Crystal record: NaHg2Bi (Fm-3m)

NaHg2Bi was derived from LiAg2Sb (Fm-3m) by replacing Sb by Bi, then replacing Ag by Hg, then replacing Li by Na.

How was it computed?
PBEsol: plane-wave DFT (VASP), gave the structure
MACE-MPA-0: machine-learned potential, relaxed for itself
r2SCAN: meta-GGA DFT (GPAW), relaxed for itself

Computing times, on virtual CPUs of a shared server
Method | k-points | One run
PBEsol (VASP) | 9×9×9 | not given
r2SCAN (GPAW) | 9×9×9 | 2.7 min on 2 CPUs
MACE-MPA-0 | n/a | under 1 s on 1 CPU
One run is the wall time to compute the 4-atom cell from scratch, at fixed geometry with those k-points, plus any analysis of its bands, orbitals and charges, which differs between methods.

The density of states is a broadened average over interpolated bands, and can be 20% or more from the value at the Fermi level itself. PBEsol: This metal's shear constants change too much with the k-mesh or smearing to give. The Fermi velocity is from interpolated bands, which at times puts it 10 to 20% too low.

Where are the atoms?
data_NaHg2Bi
_symmetry_space_group_name_H-M 'Fm-3m'
_symmetry_Int_Tables_number 225
_cell_length_a 7.401
_cell_length_b 7.401
_cell_length_c 7.401
_cell_angle_alpha 90
_cell_angle_beta 90
_cell_angle_gamma 90
loop_
_atom_site_label
_atom_site_fract_x
_atom_site_fract_y
_atom_site_fract_z
Na1 0 0 0.5
Hg1 0.25 0.25 0.25
Bi1 0 0 0

What does the calculation predict?
Formation energy (eV/atom): PBEsol gives −0.185, MACE-MPA-0 gives −0.171
Volume per atom (Å³): PBEsol gives 25.33, MACE-MPA-0 gives 27.64, r2SCAN gives 26.52
Bulk modulus (GPa): MACE-MPA-0 gives 31
Density of states at E_F (states/eV per atom): PBEsol gives 0.24, r2SCAN gives 0.22
Highest phonon at Γ (cm⁻¹): PBEsol gives 133, MACE-MPA-0 gives 115
Mean Fermi velocity (10⁵ m/s): PBEsol gives 6.7, r2SCAN gives 6.9

It has no band gap in PBEsol. With 12×12×12 k-points in place of 9×9×9, PBEsol gives a density of states at E_F of 0.30 states/eV per atom.

What is known of its stability?
At 0 K, PBEsol in the program GPAW finds no imaginary vibration at the zone centre.